Ga5SbN4As2 (P3m1)

This crystal was derived from Ga5AlN4As2 (P3m1; itself made from GaN by substitution) by replacing Al by Sb.

r2SCAN: meta-GGA DFT (VASP), gave the structure
PET-MAD-S 1.6: machine-learned potential, relaxed for itself

Computing times, on virtual CPUs of a shared Intel Xeon server
Method | k-points | One run
r2SCAN (VASP) | 11×11×2 | 4.1 min on 2 CPUs
TPSS (VASP) | 11×11×2 | 13 min on 2 CPUs
HSE06 (VASP) | 6×6×1 | 5.9 min on 16 CPUs
PET-MAD-S 1.6 | n/a | under 1 s on 1 CPU
One run is the wall time to compute the 12-atom cell from scratch, at fixed geometry with those k-points, plus any analysis of its bands, orbitals and charges, which differs between methods.

An atom moved by 0.9 Å as the cell relaxed, so its bonds may not be those that it was built with. A machine-learned potential finds that this structure, once disturbed, distorts and gains at least 24 meV per atom. The density of states is a broadened average over interpolated bands, and can be 20% or more from the value at the Fermi level itself.

data_Ga5SbN4As2
_symmetry_space_group_name_H-M 'P3m1'
_symmetry_Int_Tables_number 156
_cell_length_a 3.274
_cell_length_b 3.274
_cell_length_c 19.9
_cell_angle_alpha 90
_cell_angle_beta 90
_cell_angle_gamma 120
loop_
_atom_site_label
_atom_site_fract_x
_atom_site_fract_y
_atom_site_fract_z
N1 0.3333 0.6667 0.8933
N2 0.3333 0.6667 0.5751
N3 0.6667 0.3333 0.0224
N4 0.3333 0.6667 0.1514
Sb1 0.3333 0.6667 0.2632
Ga1 0.6667 0.3333 0.8646
Ga2 0.3333 0.6667 0.6699
Ga3 0.6667 0.3333 0.5384
Ga4 0.6667 0.3333 0.1224
Ga5 0.3333 0.6667 0.9935
As1 0.6667 0.3333 0.7393
As2 0.6667 0.3333 0.4166

Method | Formation energy (eV/atom) | Volume per atom (Å³) | Density of states within 0.4 eV of E_F (states/eV per atom)
r2SCAN | −0.231 | 15.40 | 0.14
PET-MAD-S 1.6 | −0.233 | 15.42 | n/a

It has no band gap in r2SCAN.

At 0 K, PET-MAD-S 1.6 finds almost no stiffness against one strain.